Relaxed structures: Hf4PtSe6Te4

One point defect at a time was put into Hf4PtSe6Te4: Se vacancy (site 2 of 6); Pt-on-Se antisite (site 4 of 6); Hf vacancy (site 4 of 4). The perfect cell has 45 atoms. Its lattice was held, and the atoms relaxed.

A neutral Se vacancy (site 2 of 6) in Hf4PtSe6Te4 (P3m1), 45-atom cell, relaxed in r2SCAN+D3(BJ):
{"group": "P31m", "cell": {"a": 6.645, "c": 31.477}, "sites": [["Hf", "3c", 0, 0.6093, 0.9931], ["Hf", "3c", 0, 0.6663, 0.1995], ["Hf", "3c", 0, 0.6667, 0.4076], ["Hf", "3c", 0, 0.6667, 0.5999], ["Pt", "3c", 0, 0.6664, 0.8078], ["Se", "1a", 0, 0, 0.553], ["Se", "2b", "1/3", "2/3", 0.5531], ["Se", "2b", "1/3", "2/3", 0.94], ["Se", "3c", 0, 0.2953, 0.037], ["Se", "3c", 0, 0.3309, 0.8493], ["Se", "3c", 0, 0.3332, 0.2463], ["Se", "3c", 0, 0.3333, 0.4545], ["Te", "1a", 0, 0, 0.1414], ["Te", "1a", 0, 0, 0.3492], ["Te", "1a", 0, 0, 0.7632], ["Te", "2b", "1/3", "2/3", 0.1409], ["Te", "2b", "1/3", "2/3", 0.3492], ["Te", "2b", "1/3", "2/3", 0.7628], ["Te", "3c", 0, 0.3333, 0.6583]]}

A neutral Se vacancy (site 2 of 6) in Hf4PtSe6Te4 (P3m1), 45-atom cell, relaxed in rVV10:
{"group": "P31m", "cell": {"a": 6.73, "c": 31.395}, "sites": [["Hf", "3c", 0, 0.6094, 0.0071], ["Hf", "3c", 0, 0.6662, 0.8005], ["Hf", "3c", 0, 0.6667, 0.5923], ["Hf", "3c", 0, 0.6667, 0.4003], ["Pt", "3c", 0, 0.6662, 0.1917], ["Se", "1a", 0, 0, 0.4482], ["Se", "2b", "1/3", "2/3", 0.0613], ["Se", "2b", "1/3", "2/3", 0.4481], ["Se", "3c", 0, 0.2962, 0.9621], ["Se", "3c", 0, 0.33, 0.1488], ["Se", "3c", 0, 0.3332, 0.7527], ["Se", "3c", 0, 0.3333, 0.5446], ["Te", "1a", 0, 0, 0.2378], ["Te", "1a", 0, 0, 0.6521], ["Te", "1a", 0, 0, 0.8598], ["Te", "2b", "1/3", "2/3", 0.2383], ["Te", "2b", "1/3", "2/3", 0.6521], ["Te", "2b", "1/3", "2/3", 0.8604], ["Te", "3c", 0, 0.3333, 0.3407]]}

A neutral Pt-on-Se antisite (site 4 of 6) in Hf4PtSe6Te4 (P3m1), 45-atom cell, relaxed in r2SCAN+D3(BJ):
{"group": "P31m", "cell": {"a": 6.645, "c": 31.477}, "sites": [["Hf", "3c", 0, 0.6662, 0.4108], ["Hf", "3c", 0, 0.6667, 0.9902], ["Hf", "3c", 0, "2/3", 0.2015], ["Hf", "3c", 0, 0.6765, 0.597], ["Pt", "1a", 0, 0, 0.5479], ["Pt", "3c", 0, 0.6667, 0.8053], ["Se", "1a", 0, 0, 0.942], ["Se", "2b", "1/3", "2/3", 0.551], ["Se", "2b", "1/3", "2/3", 0.942], ["Se", "3c", 0, 0.3307, 0.4581], ["Se", "3c", 0, 0.3333, 0.0387], ["Se", "3c", 0, 0.3333, 0.8466], ["Se", "3c", 0, 0.3333, 0.2485], ["Te", "1a", 0, 0, 0.1431], ["Te", "1a", 0, 0, 0.3525], ["Te", "1a", 0, 0, 0.7603], ["Te", "2b", "1/3", "2/3", 0.1431], ["Te", "2b", "1/3", "2/3", 0.3525], ["Te", "2b", "1/3", "2/3", 0.7604], ["Te", "3c", 0, 0.336, 0.6554]]}

A neutral Pt-on-Se antisite (site 4 of 6) in Hf4PtSe6Te4 (P3m1), 45-atom cell, relaxed in rVV10:
{"group": "P31m", "cell": {"a": 6.73, "c": 31.395}, "sites": [["Hf", "3c", 0, 0.6661, 0.5897], ["Hf", "3c", 0, 0.6667, 0.0097], ["Hf", "3c", 0, 0.6667, 0.7988], ["Hf", "3c", 0, 0.6763, 0.4028], ["Pt", "1a", 0, 0, 0.4527], ["Pt", "3c", 0, 0.6667, 0.194], ["Se", "1a", 0, 0, 0.0591], ["Se", "2b", "1/3", "2/3", 0.0591], ["Se", "2b", "1/3", "2/3", 0.4494], ["Se", "3c", 0, 0.3305, 0.5415], ["Se", "3c", 0, 0.3333, 0.9602], ["Se", "3c", 0, 0.3333, 0.1514], ["Se", "3c", 0, 0.3334, 0.7509], ["Te", "1a", 0, 0, 0.2407], ["Te", "1a", 0, 0, 0.6492], ["Te", "1a", 0, 0, 0.8585], ["Te", "2b", "1/3", "2/3", 0.2405], ["Te", "2b", "1/3", "2/3", 0.6492], ["Te", "2b", "1/3", "2/3", 0.8585], ["Te", "3c", 0, 0.3358, 0.3432]]}

A neutral Hf vacancy (site 4 of 4) in Hf4PtSe6Te4 (P3m1), 45-atom cell, relaxed in r2SCAN+D3(BJ):
{"group": "P31m", "cell": {"a": 6.645, "c": 31.477}, "sites": [["Hf", "1a", 0, 0, 0.4121], ["Hf", "1a", 0, 0, 0.6004], ["Hf", "1a", 0, 0, 0.9819], ["Hf", "2b", "1/3", "2/3", 0.2175], ["Hf", "2b", "1/3", "2/3", 0.4118], ["Hf", "2b", "1/3", "2/3", 0.6004], ["Hf", "2b", "1/3", "2/3", 0.9823], ["Pt", "1a", 0, 0, 0.8036], ["Pt", "2b", "1/3", "2/3", 0.8036], ["Se", "3c", 0, 0.3333, 0.5538], ["Se", "3c", 0, 0.3341, 0.9338], ["Se", "3c", 0, 0.6663, 0.4589], ["Se", "3c", 0, 0.6667, 0.8446], ["Se", "3c", 0, 0.668, 0.0301], ["Se", "3c", 0, 0.6708, 0.2557], ["Te", "3c", 0, 0.3329, 0.3535], ["Te", "3c", 0, 0.3334, 0.7589], ["Te", "3c", 0, 0.473, 0.1423], ["Te", "3c", 0, 0.6667, 0.6587]]}

A neutral Hf vacancy (site 4 of 4) in Hf4PtSe6Te4 (P3m1), 45-atom cell, relaxed in rVV10:
{"group": "P31m", "cell": {"a": 6.73, "c": 31.395}, "sites": [["Hf", "1a", 0, 0, 0.0176], ["Hf", "1a", 0, 0, 0.3998], ["Hf", "1a", 0, 0, 0.5878], ["Hf", "2b", "1/3", "2/3", 0.0172], ["Hf", "2b", "1/3", "2/3", 0.3998], ["Hf", "2b", "1/3", "2/3", 0.5883], ["Hf", "2b", "1/3", "2/3", 0.7829], ["Pt", "1a", 0, 0, 0.196], ["Pt", "2b", "1/3", "2/3", 0.196], ["Se", "3c", 0, 0.3333, 0.4472], ["Se", "3c", 0, 0.3341, 0.0668], ["Se", "3c", 0, 0.6662, 0.5402], ["Se", "3c", 0, 0.6667, 0.1536], ["Se", "3c", 0, 0.6681, 0.9685], ["Se", "3c", 0, 0.6739, 0.7443], ["Te", "3c", 0, 0.3328, 0.6476], ["Te", "3c", 0, 0.3334, 0.2422], ["Te", "3c", 0, 0.471, 0.8593], ["Te", "3c", 0, 0.6667, 0.3403]]}
